Relaxed structures: Cu11Al

In Cu11Al, one Cu atom in 33 (site 4 of 4) was replaced by Pd or Au. All runs used one cell of 36 atoms, in which the atoms and the lattice relaxed.

Cu11Al (P-62m), relaxed in PBEsol:
{"group": "P-62m", "cell": {"a": 4.389, "c": 8.291}, "sites": [["Al", "1b", 0, 0, 0.5], ["Cu", "1a", 0, 0, 0], ["Cu", "2c", "1/3", "2/3", 0], ["Cu", "2d", "1/3", "2/3", 0.5], ["Cu", "6i", 0, 0.6656, 0.2481]]}

Cu11Al (P-62m), relaxed in HSE06:
{"group": "P-62m", "cell": {"a": 4.453, "c": 8.495}, "sites": [["Al", "1b", 0, 0, 0.5], ["Cu", "1a", 0, 0, 0], ["Cu", "2c", "1/3", "2/3", 0], ["Cu", "2d", "1/3", "2/3", 0.5], ["Cu", "6i", 0, 0.3332, 0.2486]]}

Cu11Al (P-62m), relaxed in HISS:
{"group": "P-62m", "cell": {"a": 4.446, "c": 8.49}, "sites": [["Al", "1b", 0, 0, 0.5], ["Cu", "1a", 0, 0, 0], ["Cu", "2c", "1/3", "2/3", 0], ["Cu", "2d", "1/3", "2/3", 0.5], ["Cu", "6i", 0, 0.6669, 0.2487]]}

Pd substituting for Cu (site 4 of 4) in Cu11Al (P-62m), 1 in 33, relaxed in r2SCAN:
{"group": "P-6m2", "cell": {"a": 7.652, "c": 8.353}, "sites": [["Al", "1b", 0, 0, 0.5], ["Al", "1d", "1/3", "2/3", 0.5], ["Al", "1f", "2/3", "1/3", 0.5], ["Cu", "1c", "1/3", "2/3", 0], ["Cu", "1e", "2/3", "1/3", 0], ["Cu", "6l", 0.0007, 0.3377, 0], ["Cu", "6m", 0.3342, 0.0006, 0.5], ["Cu", "6n", 0.1108, 0.5554, 0.249], ["Cu", "6n", 0.1126, 0.2252, 0.2525], ["Cu", "6n", 0.4441, 0.222, 0.2477], ["Pd", "1a", 0, 0, 0]]}

Pd substituting for Cu (site 4 of 4) in Cu11Al (P-62m), 1 in 33, relaxed in PBEsol:
{"group": "P-6m2", "cell": {"a": 7.628, "c": 8.317}, "sites": [["Al", "1b", 0, 0, 0.5], ["Al", "1d", "1/3", "2/3", 0.5], ["Al", "1f", "2/3", "1/3", 0.5], ["Cu", "1c", "1/3", "2/3", 0], ["Cu", "1e", "2/3", "1/3", 0], ["Cu", "6l", 0.0006, 0.3375, 0], ["Cu", "6m", 0.3342, 0.0006, 0.5], ["Cu", "6n", 0.1106, 0.5553, 0.2489], ["Cu", "6n", 0.1127, 0.2253, 0.2523], ["Cu", "6n", 0.4439, 0.2219, 0.2477], ["Pd", "1a", 0, 0, 0]]}

Pd substituting for Cu (site 4 of 4) in Cu11Al (P-62m), 1 in 33, relaxed in HSE06:
{"group": "P-6m2", "cell": {"a": 7.744, "c": 8.495}, "sites": [["Al", "1b", 0, 0, 0.5], ["Al", "1d", "1/3", "2/3", 0.5], ["Al", "1f", "2/3", "1/3", 0.5], ["Cu", "1c", "1/3", "2/3", 0], ["Cu", "1e", "2/3", "1/3", 0], ["Cu", "6l", 0.0005, 0.3371, 0], ["Cu", "6m", 0.3341, 0.0005, 0.5], ["Cu", "6n", 0.1114, 0.5557, 0.2492], ["Cu", "6n", 0.1119, 0.2238, 0.2521], ["Cu", "6n", 0.4449, 0.2225, 0.248], ["Pd", "1a", 0, 0, 0]]}

Pd substituting for Cu (site 4 of 4) in Cu11Al (P-62m), 1 in 33, relaxed in HISS:
{"group": "P-6m2", "cell": {"a": 7.732, "c": 8.493}, "sites": [["Al", "1b", 0, 0, 0.5], ["Al", "1d", "1/3", "2/3", 0.5], ["Al", "1f", "2/3", "1/3", 0.5], ["Cu", "1c", "1/3", "2/3", 0], ["Cu", "1e", "2/3", "1/3", 0], ["Cu", "6l", 0.0006, 0.3372, 0], ["Cu", "6m", 0.3341, 0.0005, 0.5], ["Cu", "6n", 0.1115, 0.5557, 0.2493], ["Cu", "6n", 0.1118, 0.2237, 0.2522], ["Cu", "6n", 0.445, 0.2225, 0.248], ["Pd", "1a", 0, 0, 0]]}

Au substituting for Cu (site 4 of 4) in Cu11Al (P-62m), 1 in 33, relaxed in r2SCAN:
{"group": "P-6m2", "cell": {"a": 7.665, "c": 8.376}, "sites": [["Al", "1b", 0, 0, 0.5], ["Al", "1d", "1/3", "2/3", 0.5], ["Al", "1f", "2/3", "1/3", 0.5], ["Au", "1a", 0, 0, 0], ["Cu", "1c", "1/3", "2/3", 0], ["Cu", "1e", "2/3", "1/3", 0], ["Cu", "6l", 0.0004, 0.3399, 0], ["Cu", "6m", 0.3346, 0.001, 0.5], ["Cu", "6n", 0.1108, 0.5554, 0.2494], ["Cu", "6n", 0.1137, 0.2274, 0.2545], ["Cu", "6n", 0.4445, 0.2223, 0.2482]]}

Au substituting for Cu (site 4 of 4) in Cu11Al (P-62m), 1 in 33, relaxed in PBEsol:
{"group": "P-6m2", "cell": {"a": 7.64, "c": 8.339}, "sites": [["Al", "1b", 0, 0, 0.5], ["Al", "1d", "1/3", "2/3", 0.5], ["Al", "1f", "2/3", "1/3", 0.5], ["Au", "1a", 0, 0, 0], ["Cu", "1c", "1/3", "2/3", 0], ["Cu", "1e", "2/3", "1/3", 0], ["Cu", "6l", 0.3396, 0.0004, 0], ["Cu", "6m", 0.0009, 0.3346, 0.5], ["Cu", "6n", 0.2221, 0.4442, 0.2481], ["Cu", "6n", 0.2275, 0.1138, 0.2541], ["Cu", "6n", 0.5553, 0.1106, 0.2493]]}

Au substituting for Cu (site 4 of 4) in Cu11Al (P-62m), 1 in 33, relaxed in HSE06:
{"group": "P-6m2", "cell": {"a": 7.747, "c": 8.542}, "sites": [["Al", "1b", 0, 0, 0.5], ["Al", "1d", "1/3", "2/3", 0.5], ["Al", "1f", "2/3", "1/3", 0.5], ["Au", "1a", 0, 0, 0], ["Cu", "1c", "1/3", "2/3", 0], ["Cu", "1e", "2/3", "1/3", 0], ["Cu", "6l", 0.3392, 0.0004, 0], ["Cu", "6m", 0.0007, 0.3342, 0.5], ["Cu", "6n", 0.2226, 0.4452, 0.2485], ["Cu", "6n", 0.2256, 0.1128, 0.254], ["Cu", "6n", 0.5557, 0.1114, 0.2498]]}

Au substituting for Cu (site 4 of 4) in Cu11Al (P-62m), 1 in 33, relaxed in HISS:
{"group": "P-6m2", "cell": {"a": 7.735, "c": 8.538}, "sites": [["Al", "1b", 0, 0, 0.5], ["Al", "1d", "1/3", "2/3", 0.5], ["Al", "1f", "2/3", "1/3", 0.5], ["Au", "1a", 0, 0, 0], ["Cu", "1c", "1/3", "2/3", 0], ["Cu", "1e", "2/3", "1/3", 0], ["Cu", "6l", 0.0005, 0.3392, 0], ["Cu", "6m", 0.3341, 0.0007, 0.5], ["Cu", "6n", 0.1116, 0.5558, 0.25], ["Cu", "6n", 0.1127, 0.2253, 0.254], ["Cu", "6n", 0.4453, 0.2227, 0.2485]]}
